Relaxed structures: ScAu3

Films of ScAu3 with (0001) faces were cut to different thicknesses. Each has the bulk's composition, and bare surfaces. The in-plane lattice was held at the bulk's, and all atoms relaxed.

ScAu3 (P63/mmc), relaxed in PBE (VASP):
{"group": "P6_3/mmc", "cell": {"a": 5.976, "c": 4.787}, "sites": [["Au", "6h", 0.167, 0.3339, 0.25], ["Sc", "2d", "1/3", "2/3", 0.75]]}

ScAu3 (P63/mmc), relaxed in LDA (SIESTA):
{"group": "P6_3/mmc", "cell": {"a": 5.795, "c": 4.714}, "sites": [["Au", "6h", 0.1671, 0.3342, 0.25], ["Sc", "2d", "1/3", "2/3", 0.75]]}

The (0001) surface of ScAu3 (P63/mmc), 4.8 Å film, relaxed in PBE (VASP):
8
Lattice="5.9755 0 0 -2.9878 5.175 0 0 0 15.3937" pbc="T T F"
Au 1.477 0.853 6.3
Au 4.499 0.853 6.3
Au 2.988 3.47 6.3
Sc 0 3.45 6.935
Sc 2.988 1.725 8.459
Au 0 1.705 9.094
Au -1.511 4.322 9.094
Au 1.511 4.322 9.094

The (0001) surface of ScAu3 (P63/mmc), 4.8 Å film, relaxed in LDA (SIESTA):
8
Lattice="5.7938 0 0 -2.8969 5.0176 0 0 0 15.3937" pbc="T T F"
Au 1.438 0.83 6.399
Au 4.356 0.83 6.399
Au 2.897 3.357 6.399
Sc 0 3.345 6.854
Sc 2.897 1.673 8.54
Au 0 1.66 8.995
Au -1.459 4.187 8.995
Au 1.459 4.187 8.995

The (0001) surface of ScAu3 (P63/mmc), 7.2 Å film, relaxed in PBE (VASP):
12
Lattice="5.9755 0 0 -2.9878 5.175 0 0 0 17.7873" pbc="T T F"
Au 1.515 0.875 6.446
Au 4.46 0.875 6.446
Au 2.988 3.425 6.446
Sc 0 3.45 6.694
Au 0 1.703 8.894
Sc 2.988 1.725 8.894
Au -1.513 4.323 8.894
Au 1.513 4.323 8.894
Sc 0 3.45 11.093
Au 1.515 0.875 11.342
Au 4.46 0.875 11.342
Au 2.988 3.425 11.342

The (0001) surface of ScAu3 (P63/mmc), 7.2 Å film, relaxed in LDA (SIESTA):
12
Lattice="5.7938 0 0 -2.8969 5.0176 0 0 0 17.7873" pbc="T T F"
Au 1.46 0.843 6.498
Au 4.333 0.843 6.498
Au 2.897 3.331 6.498
Sc 0 3.345 6.681
Au 0 1.665 8.894
Sc 2.897 1.673 8.894
Au -1.455 4.185 8.894
Au 1.455 4.185 8.894
Sc 0 3.345 11.106
Au 1.46 0.843 11.29
Au 4.333 0.843 11.29
Au 2.897 3.331 11.29

The (0001) surface of ScAu3 (P63/mmc), 9.6 Å film, relaxed in PBE (VASP):
16
Lattice="5.9755 0 0 -2.9878 5.175 0 0 0 20.181" pbc="T T F"
Au 1.503 0.868 6.459
Au 4.472 0.868 6.459
Au 2.988 3.439 6.459
Sc 0 3.45 6.636
Sc 2.988 1.725 8.822
Au 0 1.739 8.913
Au -1.482 4.306 8.913
Au 1.482 4.306 8.913
Au 1.506 0.869 11.268
Au 4.47 0.869 11.268
Au 2.988 3.436 11.268
Sc 0 3.45 11.359
Sc 2.988 1.725 13.545
Au 0 1.736 13.722
Au -1.485 4.307 13.722
Au 1.485 4.307 13.722

The (0001) surface of ScAu3 (P63/mmc), 9.6 Å film, relaxed in LDA (SIESTA):
16
Lattice="5.7938 0 0 -2.8969 5.0176 0 0 0 20.181" pbc="T T F"
Au 1.451 0.838 6.527
Au 4.343 0.838 6.527
Au 2.897 3.342 6.527
Sc 0 3.345 6.656
Sc 2.897 1.673 8.83
Au 0 1.685 8.928
Au -1.437 4.175 8.928
Au 1.437 4.175 8.928
Au 1.46 0.843 11.253
Au 4.334 0.843 11.253
Au 2.897 3.332 11.253
Sc 0 3.345 11.351
Sc 2.897 1.673 13.525
Au 0 1.676 13.654
Au -1.446 4.18 13.654
Au 1.446 4.18 13.654

The (0001) surface of ScAu3 (P63/mmc), 12.0 Å film, relaxed in PBE (VASP):
20
Lattice="5.9755 0 0 -2.9878 5.175 0 0 0 22.5746" pbc="T T F"
Au 1.499 0.866 6.467
Au 4.476 0.866 6.467
Au 2.988 3.444 6.467
Sc 0 3.45 6.665
Sc 2.988 1.725 8.805
Au 0 1.723 8.925
Au -1.495 4.313 8.925
Au 1.495 4.313 8.925
Au 1.52 0.877 11.287
Au 4.456 0.877 11.287
Sc 0 3.45 11.287
Au 2.988 3.42 11.287
Au 0 1.723 13.649
Au -1.495 4.313 13.649
Au 1.495 4.313 13.649
Sc 2.988 1.725 13.77
Sc 0 3.45 15.91
Au 1.499 0.866 16.108
Au 4.476 0.866 16.108
Au 2.988 3.444 16.108

The (0001) surface of ScAu3 (P63/mmc), 12.0 Å film, relaxed in LDA (SIESTA):
20
Lattice="5.7938 0 0 -2.8969 5.0176 0 0 0 22.5746" pbc="T T F"
Au 1.452 0.838 6.55
Au 4.342 0.838 6.55
Au 2.897 3.341 6.55
Sc 0 3.345 6.685
Au 0 1.676 8.949
Sc 2.897 1.673 8.856
Au -1.446 4.18 8.949
Au 1.446 4.18 8.949
Au 1.466 0.846 11.287
Au 4.328 0.846 11.287
Sc 0 3.345 11.287
Au 2.897 3.325 11.287
Au 0 1.676 13.626
Au -1.446 4.18 13.626
Au 1.446 4.18 13.626
Sc 2.897 1.673 13.718
Sc 0 3.345 15.89
Au 1.452 0.838 16.024
Au 4.342 0.838 16.024
Au 2.897 3.341 16.024
